Relaxed structures: InGaTe2

In InGaTe2, one Ga atom in 7 was replaced by Zn, Sn or Hg. All runs used one cell of 28 atoms, in which the atoms and the lattice relaxed.

InGaTe2 (R-3m), relaxed in PBEsol (VASP):
{"group": "R-3m", "cell": {"a": 4.262, "c": 20.482}, "sites": [["Ga", "3a", 0, 0, 0], ["In", "3b", 0, 0, 0.5], ["Te", "6c", 0, 0, 0.2538]]}

InGaTe2 (R-3m), relaxed in revTPSS (VASP):
{"group": "R-3m", "cell": {"a": 4.298, "c": 20.373}, "sites": [["Ga", "3a", 0, 0, 0], ["In", "3b", 0, 0, 0.5], ["Te", "6c", 0, 0, 0.2535]]}

Zn substituting for Ga in InGaTe2 (R-3m), 1 in 7, relaxed in PBEsol (VASP):
{"group": "R-3", "cell": {"a": 11.199, "c": 20.63}, "sites": [["Ga", "18f", 0.0484, 0.2385, 0.6662], ["In", "3b", 0, 0, 0.5], ["In", "18f", 0.0454, 0.238, 0.1674], ["Te", "6c", 0, 0, 0.2546], ["Te", "18f", 0.046, 0.2327, 0.922], ["Te", "18f", 0.0484, 0.2387, 0.4126], ["Zn", "3a", 0, 0, 0]]}

Sn substituting for Ga in InGaTe2 (R-3m), 1 in 7, relaxed in PBEsol (VASP):
{"group": "R-3", "cell": {"a": 11.332, "c": 20.635}, "sites": [["Ga", "18f", 0.0441, 0.2356, 0.6664], ["In", "3b", 0, 0, 0.5], ["In", "18f", 0.0536, 0.2377, 0.1651], ["Sn", "3a", 0, 0, 0], ["Te", "6c", 0, 0, 0.2531], ["Te", "18f", 0.0455, 0.2366, 0.4131], ["Te", "18f", 0.0523, 0.2475, 0.9189]]}

Hg substituting for Ga in InGaTe2 (R-3m), 1 in 7, relaxed in PBEsol (VASP):
{"group": "R-3", "cell": {"a": 11.258, "c": 20.693}, "sites": [["Ga", "18f", 0.0465, 0.8095, 0.6668], ["Hg", "3a", 0, 0, 0], ["In", "3b", 0, 0, 0.5], ["In", "18f", 0.0497, 0.8115, 0.1659], ["Te", "6c", 0, 0, 0.253], ["Te", "18f", 0.0467, 0.8096, 0.4125], ["Te", "18f", 0.0493, 0.8051, 0.9188]]}

Hg substituting for Ga in InGaTe2 (R-3m), 1 in 7, relaxed in revTPSS (VASP):
{"group": "R-3", "cell": {"a": 11.322, "c": 20.716}, "sites": [["Ga", "18f", 0.0464, 0.2366, 0.6667], ["Hg", "3a", 0, 0, 0], ["In", "3b", 0, 0, 0.5], ["In", "18f", 0.0502, 0.2381, 0.1656], ["Te", "6c", 0, 0, 0.2528], ["Te", "18f", 0.0466, 0.237, 0.4127], ["Te", "18f", 0.0498, 0.2449, 0.9186]]}
